Monoclinic Pb2CdO2I2 from first principles

This crystal was modelled from Pb2CdO2Cl2 (C2/m) by replacing Cl by I.

How was it computed?
Our DFT code relaxed the cell in r2SCAN+rVV10, with our DFT code's soft PAW datasets, plane waves to 500 eV, Gaussian smearing of 0.02 eV. That geometry also served for the hybrid HSE06 (our DFT code). A copy was also relaxed with rVV10 (our DFT code).

Computing times, on virtual CPUs of a shared AMD EPYC server
Method | k-points | One run
r2SCAN+rVV10 (our DFT code) | 7×7×7 | 1.7 min on 1 CPU
r2SCAN+rVV10 (VASP) | 7×7×7 | not given
rVV10 (our DFT code) | 7×7×7 | 79 s on 1 CPU
HSE06 (our DFT code) | 4×4×4 | 58 s on 2 CPUs
One run is the wall time to compute the 7-atom cell from scratch, at fixed geometry with those k-points, plus any analysis of its bands, orbitals and charges, which differs between methods.

Spin-orbit coupling is left out of the properties listed below, though the crystal holds I and Pb. The formation energy's elemental references include the I2 molecule.

Where are the atoms?
The crystal is monoclinic (C2/m). Its primitive cell in extended XYZ format, in Å:
7
Lattice="0 -4.0196 0 -6.2667 2.0098 0.1227 -1.9423 2.0098 -7.0203" pbc="T T T"
O -6.07 0 -6.512
O -2.139 0 -0.385
I -5.777 0 -2.139
I -2.432 0 -4.758
Cd 0 0 0
Pb -2.918 -2.01 -1.438
Pb -5.291 2.01 -5.459

What is known of its stability?
At 0 K, r2SCAN+rVV10 finds no imaginary vibration at the zone centre.

What does the calculation predict?
Property | Method and value
Band gap (eV) | r2SCAN+rVV10 gives 2.54, HSE06 gives 3.03, rVV10 gives 2.02
Formation energy (eV/atom) | r2SCAN+rVV10 gives −1.223, rVV10 gives −1.183
Volume per atom (Å³) | r2SCAN+rVV10 gives 25.40, rVV10 gives 26.32
Bulk modulus (GPa) | rVV10 gives 34
Harmonic-mean electron mass (m_e) | rVV10 gives 0.440

In r2SCAN+rVV10 the gap is indirect; the valence edge is mainly O p and Pb s; the conduction edge is mainly Pb p.